Relaxed structures: AlAs

Films of AlAs were cut with (10-10) or (11-20) faces. Each has the bulk's composition, and bare surfaces. The in-plane lattice was held at the bulk's, and all atoms relaxed.

The (10-10) surface of AlAs (P63mc), 10.4 Å film, relaxed in PBEsol (VASP):
12
Lattice="4.0084 0 0 0 6.5868 0 0 0 21.1051" pbc="T T F"
As 2.004 4.037 6.243
Al 2.004 6.238 7.097
Al 0 3.462 7.56
As 0 0.929 7.654
As 0 4.199 9.934
Al 0 0.092 10.009
Al 2.004 3.385 11.096
As 2.004 0.906 11.171
Al 2.004 0.169 13.545
As 2.004 4.222 13.451
Al 0 2.945 14.009
As 0 0.743 14.863

The (11-20) surface of AlAs (P63mc), 10.0 Å film, relaxed in PBEsol (VASP):
20
Lattice="6.5868 0 0 0 6.9428 0 0 0 21.022" pbc="T T F"
As 4.117 1.28 6.299
As 0.824 5.662 6.299
Al 6.356 0.754 7.021
Al 3.062 6.189 7.021
Al 3.388 2.257 8.434
Al 0.095 4.685 8.434
As 0.899 2.341 8.488
As 4.193 4.601 8.488
Al 0.085 1.178 10.511
As 4.185 1.164 10.511
As 0.892 5.779 10.511
Al 3.378 5.765 10.511
As 0.899 2.341 12.534
As 4.193 4.601 12.534
Al 3.388 2.257 12.588
Al 0.095 4.685 12.588
Al 6.356 0.754 14.001
Al 3.062 6.189 14.001
As 4.117 1.28 14.723
As 0.824 5.662 14.723
